Relaxed structures: Sc2BiFeO6

In Sc2BiFeO6, one Fe atom in 4 was replaced by Co or Pb. All runs used one cell of 40 atoms, in which the atoms and the lattice relaxed.

Co substituting for Fe in Sc2BiFeO6 (R3), 1 in 4, spin-polarized, relaxed in PBEsol (VASP):
{"group": "R3", "cell": {"a": 10.849, "c": 14.193}, "sites": [["Bi", "3a", 0, 0, 0.9986], ["Bi", "9b", 0.1671, 0.3342, 0.335], ["Co", "3a", 0, 0, 0.7805], ["Fe", "9b", 0.0002, 0.5005, 0.7799], ["O", "9b", 0.0182, 0.6792, 0.2143], ["O", "9b", 0.0188, 0.1799, 0.2148], ["O", "9b", 0.0439, 0.3677, 0.7178], ["O", "9b", 0.0443, 0.8689, 0.7188], ["O", "9b", 0.1322, 0.6768, 0.7178], ["O", "9b", 0.1561, 0.0073, 0.88], ["O", "9b", 0.1568, 0.1229, 0.3847], ["O", "9b", 0.1615, 0.4818, 0.2144], ["Sc", "3a", 0, 0, 0.2772], ["Sc", "3a", 0, 0, 0.4912], ["Sc", "9b", 0.0005, 0.5002, 0.4912], ["Sc", "9b", 0.0008, 0.5004, 0.2771]]}

Pb substituting for Fe in Sc2BiFeO6 (R3), 1 in 4, spin-polarized, relaxed in PBEsol (VASP):
{"group": "R3", "cell": {"a": 10.975, "c": 14.339}, "sites": [["Bi", "3a", 0, 0, 0.0102], ["Bi", "9b", 0.0073, 0.503, 0.9973], ["Fe", "9b", 0.1646, 0.3351, 0.1122], ["O", "9b", 0.002, 0.1584, 0.8829], ["O", "9b", 0.0181, 0.6794, 0.2154], ["O", "9b", 0.0188, 0.175, 0.2129], ["O", "9b", 0.0415, 0.848, 0.7173], ["O", "9b", 0.0452, 0.3666, 0.718], ["O", "9b", 0.137, 0.675, 0.7192], ["O", "9b", 0.1561, 0.1217, 0.3839], ["O", "9b", 0.1613, 0.4849, 0.2154], ["Pb", "3a", 0, 0, 0.7814], ["Sc", "3a", 0, 0, 0.2792], ["Sc", "3a", 0, 0, 0.4898], ["Sc", "9b", 0.1671, 0.3343, 0.6098], ["Sc", "9b", 0.1701, 0.8254, 0.8237]]}
